Relaxed structures: InGaSeTe

The amount of Pb in InGaSeTe was varied, by putting it in place of one Ga atom in cells of 28 and 16 atoms. In each cell the atoms and the lattice relaxed.

InGaSeTe (R3m), relaxed in r2SCAN+D3(BJ) (VASP):
{"group": "R3m", "cell": {"a": 4.035, "c": 25.327}, "sites": [["Ga", "3a", 0, 0, 0.1123], ["In", "3a", 0, 0, 0.0094], ["Se", "3a", 0, 0, 0.8201], ["Te", "3a", 0, 0, 0.6159]]}

InGaSeTe (R3m), relaxed in PBE+D3 (CP2K):
{"group": "R3m", "cell": {"a": 4.101, "c": 25.313}, "sites": [["Ga", "3a", 0, 0, 0.1124], ["In", "3a", 0, 0, 0.0088], ["Se", "3a", 0, 0, 0.8207], ["Te", "3a", 0, 0, 0.6157]]}

Pb substituting for Ga in InGaSeTe (R3m), 14.3% Pb, relaxed in r2SCAN+D3(BJ) (VASP):
{"group": "R3", "cell": {"a": 10.92, "c": 24.666}, "sites": [["Ga", "9b", 0.0287, 0.8037, 0.4138], ["Ga", "9b", 0.1477, 0.4396, 0.7463], ["In", "3a", 0, 0, 0.8321], ["In", "9b", 0.0451, 0.8101, 0.5192], ["In", "9b", 0.143, 0.4336, 0.8522], ["Pb", "3a", 0, 0, 0.708], ["Se", "3a", 0, 0, 0.0377], ["Se", "9b", 0.0384, 0.6066, 0.3689], ["Se", "9b", 0.1344, 0.4349, 0.04], ["Te", "3a", 0, 0, 0.2475], ["Te", "9b", 0.0476, 0.8203, 0.9033], ["Te", "9b", 0.1418, 0.4291, 0.2465]]}

Pb substituting for Ga in InGaSeTe (R3m), 14.3% Pb, relaxed in PBE+D3(BJ) (GPAW):
{"group": "R3", "cell": {"a": 10.919, "c": 24.207}, "sites": [["Ga", "9b", 0.0396, 0.2272, 0.064], ["Ga", "9b", 0.1379, 0.6971, 0.3963], ["In", "3a", 0, 0, 0.3122], ["In", "9b", 0.0433, 0.2331, 0.9559], ["In", "9b", 0.1431, 0.7126, 0.2886], ["Pb", "3a", 0, 0, 0.4386], ["Se", "3a", 0, 0, 0.1081], ["Se", "9b", 0.0338, 0.2318, 0.7725], ["Se", "9b", 0.0993, 0.7271, 0.1104], ["Te", "3a", 0, 0, 0.892], ["Te", "9b", 0.0467, 0.2378, 0.5598], ["Te", "9b", 0.1561, 0.7144, 0.9036]]}

Pb substituting for Ga in InGaSeTe (R3m), 14.3% Pb, relaxed in PBE+D3 (CP2K):
{"group": "R3", "cell": {"a": 11.075, "c": 24.79}, "sites": [["Ga", "9b", 0.0293, 0.8027, 0.9848], ["Ga", "9b", 0.1473, 0.4387, 0.3177], ["In", "3a", 0, 0, 0.4071], ["In", "9b", 0.0459, 0.8094, 0.0904], ["In", "9b", 0.1435, 0.4324, 0.4237], ["Pb", "3a", 0, 0, 0.2838], ["Se", "3a", 0, 0, 0.6091], ["Se", "9b", 0.0393, 0.6063, 0.9387], ["Se", "9b", 0.1345, 0.4345, 0.6109], ["Te", "3a", 0, 0, 0.8183], ["Te", "9b", 0.0477, 0.8184, 0.4763], ["Te", "9b", 0.1421, 0.429, 0.8167]]}

Pb substituting for Ga in InGaSeTe (R3m), 25% Pb, relaxed in r2SCAN+D3(BJ) (VASP) (doubtful):
{"group": "R3m", "cell": {"a": 8.257, "c": 25.429}, "sites": [["Ga", "9b", 0.01, 0.505, 0.1125], ["In", "3a", 0, 0, 0.9982], ["In", "9b", 0.0053, 0.5026, 0.0096], ["Pb", "3a", 0, 0, 0.1161], ["Se", "3a", 0, 0, 0.8154], ["Se", "9b", 0.1842, 0.3685, 0.1575], ["Te", "3a", 0, 0, 0.6216], ["Te", "9b", 0.1722, 0.3445, 0.9469]]}

Pb substituting for Ga in InGaSeTe (R3m), 25% Pb, relaxed in PBE+D3(BJ) (GPAW):
{"group": "R3m", "cell": {"a": 8.252, "c": 24.908}, "sites": [["Ga", "9b", 0.0084, 0.5042, 0.1138], ["In", "3a", 0, 0, 0.9961], ["In", "9b", 0.0059, 0.503, 0.0085], ["Pb", "3a", 0, 0, 0.1166], ["Se", "3a", 0, 0, 0.8189], ["Se", "9b", 0.1831, 0.3662, 0.161], ["Te", "3a", 0, 0, 0.619], ["Te", "9b", 0.1729, 0.3458, 0.9434]]}

Pb substituting for Ga in InGaSeTe (R3m), 25% Pb, relaxed in PBE+D3 (CP2K):
{"group": "R3m", "cell": {"a": 8.383, "c": 25.308}, "sites": [["Ga", "9b", 0.1708, 0.3416, 0.2208], ["In", "3a", 0, 0, 0.0014], ["In", "9b", 0.1691, 0.3381, 0.3248], ["Pb", "3a", 0, 0, 0.8827], ["Se", "3a", 0, 0, 0.1831], ["Se", "9b", 0.0351, 0.5175, 0.1749], ["Te", "3a", 0, 0, 0.3795], ["Te", "9b", 0.0096, 0.5048, 0.3871]]}
